Relaxed structures from a DFT study of interstitial C in CeO2 (Fm-3m)

They can include metastable forms and reference structures, such as a clean host or a free molecule. Learned potentials proposed many of the starting structures, and made any amorphous part.

A periodic cell (CCe20O40, charge +2), relaxed in r2SCAN:
61
Lattice="-2.7188 5.4377 8.1565 8.1565 5.4377 2.7188 -8.1565 5.4377 -2.7188" pbc="T T T"
O -4.091 4.088 -1.34
O -4.216 6.809 -1.346
Ce -2.74 2.777 -0.066
Ce -5.428 5.408 0.038
Ce -0.007 5.397 0.04
Ce -2.779 8.107 -0.001
C 0.105 2.043 0.691
O -1.01 1.524 1.17
O 1.148 1.463 1.253
O -4.096 4.083 1.321
O 1.354 6.827 1.345
O -6.796 6.889 1.323
O -1.386 9.555 1.295
O 1.356 9.551 1.306
O -4.09 6.777 1.369
O -1.364 6.832 1.358
O -4.084 9.494 1.374
O -1.387 4.144 1.463
O 1.405 4.162 1.491
Ce -2.72 5.473 2.729
Ce 2.77 5.487 2.717
Ce 0.002 8.163 2.71
Ce -5.412 8.162 2.763
Ce -2.753 10.793 2.758
Ce 0.01 2.988 3.034
O -9.511 9.375 4.03
O -1.376 12.287 3.994
O -4.066 6.794 4.077
O -1.319 6.85 4.086
O 4.258 6.795 4.066
O 1.435 6.862 4.071
O -6.793 9.541 4.133
O -4.065 9.492 4.095
O -1.367 9.539 4.064
O 1.357 9.565 4.052
O -4.094 12.176 4.064
O -1.37 4.167 4.176
O 1.392 4.188 4.199
Ce 2.751 8.176 5.421
Ce -0.01 10.884 5.414
Ce -2.767 13.478 5.393
Ce 0.045 5.532 5.496
Ce -2.713 8.112 5.493
Ce -5.468 10.867 5.451
O -4.104 6.667 6.743
O -1.336 6.683 6.776
O 1.373 6.866 6.813
O -4.102 9.483 6.8
O -1.328 9.501 6.783
O 1.363 9.548 6.762
O 4.083 9.48 6.755
O -4.142 12.162 6.807
O -1.395 12.16 6.762
O 1.352 12.247 6.77
Ce -2.737 15.966 7.929
Ce 0.023 8.25 8.112
Ce 2.711 10.87 8.115
Ce 0.008 13.558 8.145
O 4.048 9.368 9.431
O 1.37 9.535 9.492
O 1.359 12.266 9.498

A periodic cell (CCe20O40, charge +4), relaxed in r2SCAN:
61
Lattice="-2.7188 5.4377 8.1565 8.1565 5.4377 2.7188 -8.1565 5.4377 -2.7188" pbc="T T T"
O -6.82 6.749 -1.413
O -4.096 4.035 -1.302
O -4.121 6.817 -1.295
Ce -2.685 2.729 -0.004
Ce -5.44 5.439 -0.017
Ce 0.034 5.398 0.05
Ce -2.752 8.139 0.035
O 1.315 9.481 1.117
O -6.755 6.764 1.297
O -1.316 4.027 1.365
O -4.032 4.151 1.369
O -4.051 6.826 1.402
O -1.336 6.784 1.38
O 1.426 6.795 1.385
O -4.307 9.534 1.388
O -1.447 9.487 1.373
O 1.429 4.049 1.556
O -7.499 9.169 1.831
Ce 0.003 2.507 2.522
Ce 8.072 5.416 2.709
Ce -2.727 5.502 2.661
Ce 2.839 5.533 2.673
Ce 0.005 8.172 2.67
Ce -2.76 10.809 2.741
Ce -5.4 8.113 2.808
O -9.125 9.208 3.427
O -1.463 3.898 4.008
O 6.8 6.703 4.033
O 1.38 9.486 3.989
O -4.043 6.758 4.069
O -1.274 6.773 4.113
O 1.47 6.781 4.101
O 4.142 6.848 4.057
O -4.038 9.437 4.105
O -1.335 9.483 4.099
O -4.113 12.137 4.06
O -1.38 12.181 4.069
O -6.722 9.672 4.19
C -0.578 3.732 4.916
Ce 2.82 8.268 5.402
Ce -0.004 10.862 5.424
Ce -2.95 13.339 5.449
Ce -2.705 8.163 5.458
Ce -5.455 10.81 5.506
Ce 0.21 5.98 5.624
O -4.048 6.755 6.784
O -4.052 9.476 6.814
O 4.1 9.47 6.795
O 1.389 9.625 6.764
O -1.43 12.19 6.839
O 1.368 12.3 6.785
O -1.324 6.76 6.861
O 1.458 7.031 6.913
O -1.327 9.482 6.878
O -4.154 12.153 6.855
Ce 2.779 10.854 8.128
Ce 0.075 13.547 8.182
Ce 0.042 8.259 8.264
O 4.209 9.427 9.523
O 1.454 9.554 9.527
O 1.406 12.232 9.486

A periodic cell (CCe20O40), relaxed in r2SCAN:
61
Lattice="-2.7188 5.4377 8.1565 8.1565 5.4377 2.7188 -8.1565 5.4377 -2.7188" pbc="T T T"
O -4.208 6.806 -1.362
O -7.033 6.855 -1.411
O -4.064 4.088 -1.347
Ce -2.703 2.76 -0.044
Ce -5.46 5.425 0.018
Ce -0.002 5.405 0.037
Ce -2.757 8.124 -0.01
C -0.006 1.978 0.737
O -4.105 4.089 1.32
O -4.082 6.795 1.35
O -1.358 6.83 1.349
O -1.376 9.511 1.317
O 1.376 9.522 1.328
O -1.421 4.166 1.422
O 1.427 4.177 1.434
O 1.359 6.83 1.358
O -6.783 6.852 1.366
O -4.066 9.509 1.366
Ce -2.721 5.466 2.717
Ce 2.767 5.478 2.718
Ce -5.418 8.172 2.743
Ce 0.003 8.173 2.707
Ce -2.705 10.829 2.738
Ce 0.012 2.93 2.936
O -4.073 6.8 4.05
O 7.034 6.843 4.033
O -9.488 9.406 4.031
O -1.381 4.154 4.147
O -1.328 6.84 4.059
O 4.219 6.806 4.07
O 1.423 6.854 4.073
O -6.78 9.538 4.119
O -4.064 9.504 4.085
O -1.358 9.541 4.073
O 1.358 9.556 4.064
O -4.077 12.202 4.061
O -1.366 12.266 4.074
O 1.4 4.171 4.164
Ce 2.754 8.173 5.416
Ce -5.453 10.88 5.439
Ce 0 10.889 5.424
Ce -2.749 13.515 5.41
Ce 0.038 5.503 5.465
Ce -2.705 8.116 5.473
O -4.128 6.705 6.705
O -1.29 6.729 6.735
O 1.389 6.846 6.802
O -4.089 9.491 6.79
O -1.338 9.499 6.795
O 1.35 9.529 6.778
O 4.072 9.497 6.759
O -4.132 12.18 6.799
O -1.382 12.18 6.793
O 1.352 12.249 6.788
Ce -2.722 16.076 7.962
Ce 0.003 8.211 8.128
Ce 2.708 10.874 8.121
Ce 0.01 13.572 8.155
O 4.054 9.403 9.435
O 1.375 9.527 9.495
O 1.354 12.262 9.51

A periodic cell (CCe20O40, charge +1, atomic moments summing to 0.9 μB), relaxed in r2SCAN:
61
Lattice="-2.7188 5.4377 8.1565 8.1565 5.4377 2.7188 -8.1565 5.4377 -2.7188" pbc="T T T"
O -4.228 6.81 -1.356
O -7.054 6.891 -1.449
O -4.071 4.087 -1.336
Ce -2.707 2.766 -0.051
Ce -5.449 5.419 0.028
Ce -0.002 5.401 0.041
Ce -2.765 8.115 -0.006
C -0.001 2.004 0.72
O -1.093 1.439 1.276
O -4.104 4.085 1.314
O -6.782 6.866 1.347
O -1.386 9.525 1.31
O 1.377 9.539 1.326
O -1.412 4.159 1.435
O -4.083 6.784 1.356
O -1.357 6.831 1.351
O 1.358 6.828 1.352
O -4.074 9.502 1.369
O 1.424 4.169 1.45
Ce -2.717 5.469 2.72
Ce 2.767 5.485 2.713
Ce 0.005 8.168 2.703
Ce -2.72 10.817 2.74
Ce -5.413 8.163 2.754
Ce 0.013 2.957 2.988
O -9.489 9.39 4.027
O -1.373 12.272 4.044
O -4.065 6.797 4.064
O 4.237 6.799 4.066
O -1.323 6.852 4.07
O 1.429 6.862 4.07
O -6.78 9.539 4.129
O -4.058 9.501 4.083
O -1.363 9.54 4.067
O 1.356 9.562 4.061
O -4.083 12.184 4.059
O -1.38 4.17 4.163
O 1.407 4.186 4.186
Ce 2.756 8.171 5.415
Ce -5.457 10.87 5.448
Ce -0.009 10.891 5.42
Ce -2.755 13.498 5.4
Ce 0.044 5.519 5.477
Ce -2.707 8.116 5.484
O -4.118 6.684 6.721
O 4.077 9.487 6.748
O -1.3 6.718 6.752
O 1.388 6.858 6.812
O -4.092 9.486 6.79
O -1.334 9.499 6.79
O 1.355 9.537 6.768
O -4.139 12.168 6.804
O -1.391 12.168 6.784
O 1.351 12.246 6.781
Ce -2.725 16.019 7.952
Ce 0.013 8.235 8.121
Ce 2.713 10.868 8.116
Ce 0.007 13.568 8.152
O 4.051 9.381 9.429
O 1.376 9.534 9.495
O 1.361 12.267 9.503

A periodic cell (CCe20O40, charge +3, atomic moments summing to 0.9 μB), relaxed in r2SCAN:
61
Lattice="-2.7188 5.4377 8.1565 8.1565 5.4377 2.7188 -8.1565 5.4377 -2.7188" pbc="T T T"
O -6.809 6.743 -1.405
O -4.095 4.041 -1.302
O -4.118 6.815 -1.294
Ce -2.691 2.737 -0.006
Ce -5.434 5.439 -0.012
Ce 0.032 5.403 0.047
Ce -2.745 8.138 0.033
O 1.317 9.482 1.126
O -6.754 6.757 1.305
O -1.312 4.026 1.357
O -4.043 4.141 1.368
O -4.049 6.831 1.395
O -1.329 6.787 1.368
O 1.421 6.793 1.379
O -4.307 9.534 1.384
O -1.444 9.485 1.376
O 1.429 4.052 1.55
O -7.489 9.167 1.833
Ce 0.004 2.509 2.53
Ce 8.081 5.429 2.707
Ce -2.723 5.497 2.667
Ce 2.832 5.536 2.672
Ce 0.003 8.162 2.673
Ce -2.756 10.815 2.736
Ce -5.397 8.104 2.803
O -9.125 9.211 3.439
O -1.46 3.904 4.012
O 6.796 6.709 4.026
O 1.375 9.491 3.988
O -4.05 6.76 4.079
O -1.285 6.786 4.103
O 1.478 6.795 4.084
O 4.141 6.848 4.055
O -4.032 9.437 4.104
O -1.333 9.483 4.103
O -4.115 12.134 4.058
O -1.382 12.167 4.065
O -6.711 9.66 4.194
C -0.571 3.738 4.924
Ce 2.809 8.262 5.402
Ce -0.001 10.864 5.427
Ce -2.94 13.347 5.448
Ce -2.701 8.155 5.46
Ce -5.454 10.81 5.508
Ce 0.201 5.951 5.617
O -4.058 6.76 6.784
O -4.047 9.477 6.812
O 4.09 9.464 6.801
O 1.383 9.624 6.765
O -1.424 12.187 6.835
O 1.367 12.297 6.789
O -1.341 6.78 6.869
O 1.462 7.027 6.921
O -1.329 9.491 6.877
O -4.154 12.152 6.852
Ce 2.777 10.853 8.13
Ce 0.071 13.547 8.183
Ce 0.037 8.25 8.257
O 4.209 9.436 9.527
O 1.452 9.548 9.524
O 1.405 12.231 9.489

A periodic cell (CCe20O40, charge +4), relaxed in r2SCAN:
61
Lattice="-2.7188 5.4377 8.1565 8.1565 5.4377 2.7188 -8.1565 5.4377 -2.7188" pbc="T T T"
O -6.516 4.486 -1.992
O -4.12 4.058 -1.284
O -4.135 6.814 -1.328
O -6.974 6.942 -1.244
Ce 0.001 5.47 0.049
Ce -2.699 8.165 0.039
Ce -2.796 2.904 0.053
Ce -5.429 5.57 0.082
O -4.111 4.183 1.43
O -1.357 4.16 1.38
O 1.413 4.212 1.365
O -6.786 6.819 1.433
O -4.057 6.849 1.377
O 1.418 6.983 1.386
O -4.016 9.562 1.38
O -1.347 6.844 1.461
O -1.318 9.576 1.481
Ce 2.79 5.467 2.723
Ce -5.399 8.154 2.737
Ce -0.008 2.786 2.779
Ce -2.694 5.452 2.782
Ce -0.074 8.117 2.814
Ce -2.824 10.915 2.841
Ce 7.623 5.683 2.944
O 1.316 9.544 3.893
O 1.371 6.811 4.04
O -9.348 9.377 4.034
O -1.311 4.105 4.117
O 1.456 4.086 4.066
O -4.035 6.803 4.102
O 4.003 6.869 4.115
O -6.78 9.496 4.099
O -4.121 9.535 4.122
O -1.426 9.536 4.139
O -4.122 12.247 4.137
O 6.578 6.952 4.223
O -1.394 12.245 4.151
O -1.311 6.835 4.253
C -9.193 10.284 4.929
Ce 0.208 5.434 5.268
Ce 2.697 8.195 5.449
Ce -2.804 8.259 5.423
Ce -0.005 10.85 5.42
Ce -2.767 13.516 5.429
Ce -5.501 10.898 5.478
O 1.358 6.839 6.758
O -1.377 9.285 6.846
O 1.359 9.532 6.782
O -4.107 9.628 6.812
O -1.313 12.111 6.829
O 1.437 12.172 6.812
O -4.087 12.305 6.841
O -4.026 6.934 6.853
O 4.119 9.487 6.853
O -1.047 6.079 7.264
Ce 2.789 10.825 8.135
Ce 0.039 8.229 8.248
Ce 0.199 13.337 8.173
O 1.415 9.498 9.518
O 1.473 12.178 9.543
O 4.13 9.603 9.602

A periodic cell (CCe20O40, charge +2), relaxed in r2SCAN:
61
Lattice="-2.7188 5.4377 8.1565 8.1565 5.4377 2.7188 -8.1565 5.4377 -2.7188" pbc="T T T"
O -6.835 6.875 -1.35
Ce -2.733 8.091 -0.063
Ce -2.744 2.78 -0.03
Ce -5.472 5.487 0.017
C -5.054 8.803 0.613
O -4.118 4.087 1.32
O -1.401 4.065 1.332
O 1.288 4.23 1.271
O -1.383 6.791 1.324
O 1.302 6.97 1.267
O -4.184 9.506 1.308
O -6.856 6.733 1.439
O -1.46 9.529 1.36
O 1.293 9.618 1.354
O -4.075 6.733 1.506
Ce 2.666 5.798 2.491
Ce -0.069 2.685 2.633
Ce -2.692 5.415 2.708
Ce 8.091 5.463 2.722
Ce -0.09 8.225 2.699
Ce -2.735 10.925 2.74
Ce -5.467 7.931 3.011
O 1.893 3.729 3.667
O -6.853 9.5 3.924
O 1.3 6.725 4.008
O 4.043 6.815 4.011
O -4.112 12.213 4.036
O -1.411 12.26 4.027
O -1.158 4.111 4.058
O 6.755 6.803 4.084
O -1.405 6.853 4.088
O -4.115 9.453 4.052
O 1.325 9.472 4.058
O -9.57 9.601 4.055
O -1.407 9.568 4.064
O -4.085 6.721 4.188
Ce 2.699 8.172 5.415
Ce -5.474 10.895 5.393
Ce -0.025 10.86 5.427
Ce -2.716 13.602 5.409
Ce -0.082 5.563 5.475
Ce -2.731 8.185 5.47
O -6.855 9.602 6.726
O -4.094 12.228 6.743
O -1.378 12.294 6.738
O -4.105 6.802 6.838
O -1.377 6.848 6.817
O 1.316 6.817 6.771
O -4.113 9.536 6.763
O -1.366 9.543 6.772
O 1.383 9.499 6.791
O 4.143 9.479 6.771
O -6.788 12.255 6.753
O 1.319 12.181 6.877
Ce -2.751 10.901 8.104
Ce -0.074 13.723 8.091
Ce -0.017 8.231 8.187
Ce 2.734 10.815 8.209
O 4.056 9.473 9.512
O 1.321 9.683 9.484
O 1.33 12.397 9.454

A periodic cell (CCe20O40, charge +2), relaxed in r2SCAN:
61
Lattice="-2.7188 5.4377 8.1565 8.1565 5.4377 2.7188 -8.1565 5.4377 -2.7188" pbc="T T T"
O -6.923 6.896 -1.365
O -3.985 4.042 -1.075
Ce -2.513 2.336 0
C -3.638 4.674 0.019
Ce -0.059 5.384 0.021
Ce -5.761 5.75 0.023
Ce -2.777 8.106 0.009
O -3.982 4.048 1.114
O -1.341 9.42 1.334
O -1.383 3.975 1.387
O 1.324 4.125 1.406
O 4.059 4.073 1.375
O -1.389 6.747 1.391
O 1.353 6.815 1.36
O -6.944 6.918 1.408
O -4.229 6.856 1.446
O -4.085 9.511 1.373
O 1.43 9.566 1.358
Ce 2.712 5.422 2.735
Ce 0.012 8.156 2.717
Ce -2.732 10.819 2.748
Ce -0.095 2.813 2.772
Ce -2.707 5.507 2.751
Ce -5.458 8.194 2.796
O -1.406 4.13 4.105
O 6.831 6.638 4.106
O -4.079 6.792 4.112
O -1.355 6.81 4.085
O 1.36 6.837 4.08
O 4.111 6.771 4.097
O -9.519 9.431 4.077
O -4.081 9.528 4.108
O -1.343 9.506 4.082
O 1.4 9.606 4.087
O -4.131 12.219 4.095
O -1.438 12.244 4.095
O 1.344 4.136 4.157
O -6.807 9.495 4.254
Ce -2.705 8.13 5.443
Ce 2.666 8.102 5.445
Ce -5.416 10.901 5.449
Ce -2.756 13.556 5.421
Ce -0.004 5.438 5.477
Ce -0.053 10.864 5.466
O 4.046 9.505 6.653
O -4.004 6.622 6.784
O -1.336 6.742 6.808
O 1.376 6.778 6.778
O -4.073 9.372 6.803
O -1.387 9.495 6.812
O 1.33 9.474 6.79
O -4.12 12.169 6.802
O -1.394 12.192 6.821
O 1.325 12.192 6.809
O -6.929 12.286 6.752
Ce 2.698 10.794 8.111
Ce -0.044 13.498 8.15
Ce -2.679 16.173 8.128
Ce -0.028 8.175 8.153
O 4.049 9.414 9.466
O 1.411 12.198 9.503

A periodic cell (CCe39O78, charge +2), relaxed in r2SCAN:
118
Lattice="-8.1565 5.4377 8.1565 -8.1565 -8.1565 5.4377 8.1565 5.4377 8.1565" pbc="T T T"
O -1.371 -1.312 1.298
Ce -2.749 -0.047 2.774
O -1.369 1.427 4.046
O -4.071 -4.078 4.081
O -4.06 -1.367 4.085
O -1.352 -1.331 4.06
O -4.082 1.327 4.098
O 1.375 1.428 4.064
Ce -5.41 -5.4 5.39
Ce -2.703 -2.729 5.454
Ce -5.445 -0.039 5.455
Ce 0.003 0.006 5.454
Ce -2.75 2.712 5.492
Ce 2.754 2.712 5.496
C -8.07 -6.148 6.151
O -9.181 -6.66 6.651
O -7.027 -6.726 6.72
O -6.777 3.925 6.709
O -4.059 -4.093 6.774
O -6.795 -1.389 6.818
O -4.061 -1.368 6.808
O -1.343 -1.361 6.785
O -6.787 1.291 6.796
O -4.068 1.349 6.819
O -1.354 1.357 6.79
O 1.359 1.357 6.797
O -4.076 4.071 6.818
O 4.086 4.075 6.821
O -1.367 4.089 6.875
O 1.373 4.089 6.878
O -6.754 -4.05 6.954
Ce -5.412 -2.694 8.173
Ce -8.154 -0.013 8.165
Ce -2.691 -0.017 8.168
Ce -5.401 2.666 8.169
Ce 0 2.711 8.183
Ce -2.732 5.429 8.18
Ce 2.741 5.429 8.182
Ce -8.155 -5.193 8.511
O -4.079 -4.105 9.518
O -4.067 -1.367 9.524
O -1.349 -1.387 9.506
O -4.063 1.343 9.52
O -1.347 1.329 9.539
O 1.352 1.329 9.537
O -9.515 1.397 9.524
O -6.791 1.388 9.525
O -6.779 4.104 9.451
O -4.067 4.065 9.547
O 4.073 4.064 9.548
O -9.516 -1.318 9.551
O -6.791 -1.32 9.552
O -1.356 4.06 9.551
O 1.359 4.06 9.552
O -9.528 -3.989 9.67
O -6.781 -3.99 9.675
Ce -2.732 -2.738 10.844
Ce 0.005 -0.068 10.912
Ce -10.868 0.007 10.884
Ce -5.441 0.008 10.883
Ce -8.152 2.716 10.873
Ce -2.697 2.706 10.881
Ce 2.705 2.703 10.882
Ce -5.398 5.392 10.925
Ce 0.004 5.386 10.886
Ce -8.155 -2.633 10.998
O -1.392 -1.501 12.188
O -12.219 -1.342 12.245
O -4.092 -1.341 12.246
O -9.504 1.382 12.237
O -6.802 1.385 12.235
O -4.077 1.363 12.235
O -6.795 4.111 12.216
O -4.087 4.07 12.241
O -1.36 6.741 12.221
O 1.366 6.742 12.222
O -9.515 -1.334 12.279
O -6.795 -1.334 12.28
O -1.374 1.315 12.257
O 1.387 1.324 12.251
O -1.35 4.021 12.268
O 1.359 4.026 12.267
O -4.072 6.764 12.254
Ce -2.754 0.044 13.544
Ce 0.005 8.037 13.506
Ce -8.15 0.017 13.626
Ce -5.448 2.711 13.608
Ce -2.706 5.399 13.609
Ce 0.005 2.66 13.657
O -9.511 1.349 14.95
O -4.095 1.347 14.932
O -6.803 4.078 14.938
O -1.37 9.367 14.867
O -12.359 -1.373 14.966
O -9.544 -1.373 14.968
O -6.743 -1.373 14.97
O -3.912 -1.37 14.968
O -6.794 1.351 14.951
O -1.356 4.048 14.974
O -4.088 4.069 14.964
O -1.363 6.73 14.952
O -4.081 6.786 14.974
O -1.394 1.386 15.095
Ce 0.005 10.525 16.069
Ce -10.89 -0.014 16.312
Ce -5.415 -0.012 16.317
Ce -8.149 2.693 16.316
Ce -2.737 2.745 16.328
Ce -5.459 5.422 16.327
Ce -2.749 8.103 16.326
O -9.518 1.316 17.636
O -6.784 1.315 17.635
O -4.068 1.333 17.673
O -6.797 4.052 17.664
O -4.081 4.069 17.677
O -4.085 6.779 17.679
Ce -5.413 2.697 19.002
O -6.76 3.921 20.342

A periodic cell (CCe39O78, charge +4), relaxed in r2SCAN:
118
Lattice="-8.1565 5.4377 8.1565 -8.1565 -8.1565 5.4377 8.1565 5.4377 8.1565" pbc="T T T"
Ce -0.02 -0.011 0.023
O -1.355 -1.355 1.364
Ce -2.741 -0.029 2.743
O -4.082 -4.083 4.049
O 1.331 1.396 4.027
O -4.138 -1.38 4.071
O -1.422 -1.375 4.08
O -4.078 1.348 4.109
O -1.371 1.359 4.073
Ce -5.443 -5.398 5.428
Ce -2.742 -2.757 5.411
Ce -5.432 0.001 5.437
Ce -0.035 -0.035 5.401
Ce -2.704 2.689 5.433
Ce 2.781 2.75 5.361
O 1.43 1.342 6.703
O 1.418 4.082 6.691
O -6.86 -6.744 6.774
O -4.101 -4.06 6.784
O -6.831 -4.023 6.786
O -4.093 -1.362 6.787
O -1.41 -1.417 6.797
O -6.8 -1.339 6.776
O -4.058 1.332 6.831
O -1.321 1.329 6.763
O -6.776 1.361 6.807
O -6.79 4.042 6.812
O -4.061 4.055 6.8
O 4.102 4.098 6.778
O -1.311 4.078 6.883
Ce 0.207 2.701 7.883
Ce -8.184 -5.41 8.13
Ce -5.454 -2.721 8.146
Ce -2.776 -0.083 8.082
Ce -5.468 2.711 8.136
Ce -8.155 0.027 8.168
Ce 2.713 5.429 8.157
O -1.178 1.242 9.391
O 1.363 4.091 9.415
O -9.519 -4.075 9.472
O -6.803 -4.061 9.47
O -4.068 -4.043 9.494
O -9.503 -1.357 9.512
O -1.324 -1.387 9.516
O -6.789 -1.344 9.52
O -4.071 -1.321 9.499
O 1.399 1.324 9.469
O -9.508 1.37 9.512
O -6.779 1.371 9.529
O -6.785 4.11 9.521
O 4.071 4.065 9.511
O -4.055 4.186 9.538
O -4.06 1.428 9.588
O -1.064 3.374 9.907
C -1.038 2.143 10.285
Ce -8.159 -2.692 10.828
Ce -10.863 0.014 10.842
Ce 2.717 2.696 10.839
Ce -2.716 -2.699 10.87
Ce 0.205 -0.255 10.868
Ce -5.464 -0.017 10.877
Ce -8.169 2.716 10.886
Ce 0.03 5.483 10.941
Ce -5.556 5.565 10.853
Ce -3.263 2.932 11.081
O -1.065 1.776 11.518
O -12.225 -1.368 12.201
O -9.533 -1.352 12.213
O -6.814 -1.37 12.23
O -4.088 -1.345 12.244
O -9.505 1.349 12.234
O 1.36 1.283 12.241
O -6.904 4.083 12.244
O 1.287 4.054 12.202
O -4.076 6.844 12.19
O -1.329 6.846 12.223
O -1.327 -1.201 12.257
O -6.778 1.343 12.257
O -4.053 1.395 12.346
O -4.324 4.201 12.34
O -1.558 4.178 12.322
O 1.362 6.763 12.251
Ce -10.95 -2.637 13.486
Ce -8.162 -0.041 13.578
Ce 0.028 2.808 13.636
Ce -2.712 5.504 13.64
Ce -0.001 8.174 13.607
Ce -2.808 -0.09 13.691
Ce -5.558 2.709 13.716
O -1.394 1.377 14.727
O -9.546 -1.622 14.945
O -12.278 -1.304 14.903
O -9.537 1.243 14.942
O -4.052 6.816 14.94
O -6.825 -1.355 14.983
O -4.111 -1.382 14.97
O -1.417 -1.365 14.977
O -6.847 1.344 14.975
O -4.127 1.328 15.016
O -6.84 4.066 14.977
O -4.084 4.063 14.978
O -1.336 4.1 14.992
O -1.342 6.844 14.962
O -1.35 9.598 14.951
Ce -10.886 -0.008 16.3
Ce -5.453 -0.018 16.344
Ce -8.201 2.664 16.31
Ce -2.731 2.733 16.3
Ce -5.388 5.423 16.298
Ce -2.713 8.185 16.312
O -4.067 6.792 17.65
O -6.802 1.32 17.68
O -4.062 1.333 17.695
O -9.534 1.368 17.672
O -6.733 3.995 17.658
O -4.049 4.06 17.655
Ce -5.391 2.643 19.012
O -6.744 3.982 20.386

A periodic cell (CCe39O78), relaxed in r2SCAN:
118
Lattice="-8.1565 5.4377 8.1565 -8.1565 -8.1565 5.4377 8.1565 5.4377 8.1565" pbc="T T T"
O -1.375 -1.374 1.321
Ce -2.713 -0.031 2.749
O -4.08 -4.081 4.076
O -4.065 -1.369 4.078
O -1.351 -1.348 4.061
O -4.084 1.339 4.086
O -1.373 1.392 4.103
O 1.379 1.391 4.1
Ce -5.433 -5.408 5.397
Ce -2.708 -2.726 5.439
Ce -5.439 -0.027 5.442
Ce 0.002 0.007 5.445
Ce -2.735 2.711 5.476
Ce 2.74 2.712 5.476
C -8.157 -6.198 6.189
O -6.773 3.963 6.716
O -9.28 -6.766 6.764
O -7.029 -6.764 6.761
O -4.051 -4.09 6.774
O -6.794 -1.364 6.81
O -4.063 -1.365 6.796
O -1.352 -1.362 6.778
O -6.79 1.313 6.789
O -4.072 1.349 6.808
O -1.355 1.358 6.813
O 1.359 1.358 6.813
O -4.07 4.071 6.809
O 4.075 4.07 6.81
O -6.731 -4.017 6.891
O -1.362 4.082 6.858
O 1.367 4.082 6.857
Ce -5.418 -2.699 8.163
Ce -8.154 -0.011 8.158
Ce -2.697 -0.011 8.164
Ce -5.416 2.681 8.161
Ce 0.002 2.711 8.182
Ce -2.735 5.432 8.171
Ce 2.74 5.431 8.171
Ce -8.154 -5.248 8.401
O -4.076 -4.101 9.509
O -4.071 -1.358 9.518
O -1.351 -1.382 9.485
O -9.514 -1.332 9.541
O -6.794 -1.333 9.54
O -1.354 1.338 9.537
O 1.359 1.339 9.536
O -9.516 1.365 9.513
O -6.791 1.365 9.514
O -4.069 1.35 9.518
O -6.777 4.064 9.478
O -4.066 4.07 9.53
O -1.355 4.066 9.543
O 1.36 4.066 9.544
O 4.071 4.07 9.529
O -9.534 -4.007 9.634
O -6.774 -4.008 9.634
Ce -2.732 -2.738 10.845
Ce 0.003 -0.057 10.911
Ce -10.869 0.001 10.878
Ce -5.439 0.001 10.879
Ce -8.154 2.714 10.86
Ce -2.707 2.711 10.878
Ce 2.713 2.711 10.878
Ce -5.438 5.407 10.905
Ce 0.002 5.399 10.883
Ce -8.154 -2.665 10.957
O -1.421 -1.459 12.152
O -12.208 -1.348 12.241
O -4.1 -1.348 12.241
O -1.373 1.332 12.248
O 1.379 1.333 12.248
O -9.51 1.367 12.229
O -6.797 1.368 12.228
O -4.071 1.357 12.233
O -6.8 4.091 12.218
O -4.088 4.07 12.234
O -4.068 6.777 12.242
O -1.358 6.756 12.22
O 1.363 6.756 12.221
O -9.51 -1.346 12.263
O -6.797 -1.346 12.263
O -1.357 4.042 12.254
O 1.362 4.042 12.253
Ce 0.002 8.075 13.528
Ce -8.153 0.008 13.609
Ce -2.718 0.03 13.554
Ce -5.444 2.712 13.595
Ce 0.003 2.665 13.645
Ce -2.712 5.411 13.598
O -9.51 1.349 14.937
O -6.798 1.35 14.939
O -4.101 1.347 14.93
O -6.798 4.076 14.934
O -1.362 6.751 14.946
O -1.378 9.4 14.872
O -12.352 -1.364 14.954
O -9.544 -1.371 14.961
O -6.764 -1.372 14.96
O -3.957 -1.365 14.954
O -1.421 1.422 15.048
O -4.088 4.073 14.953
O -1.356 4.074 14.965
O -4.08 6.786 14.963
Ce 0.003 10.63 16.113
Ce -10.893 -0.012 16.305
Ce -5.415 -0.013 16.306
Ce -8.153 2.7 16.303
Ce -2.733 2.739 16.32
Ce -5.455 5.428 16.32
Ce -2.736 8.118 16.317
O -9.515 1.325 17.63
O -6.793 1.325 17.629
O -6.799 4.056 17.642
O -4.076 1.336 17.666
O -4.081 4.079 17.673
O -4.082 6.788 17.674
Ce -5.419 2.7 19.002
O -6.732 3.979 20.308
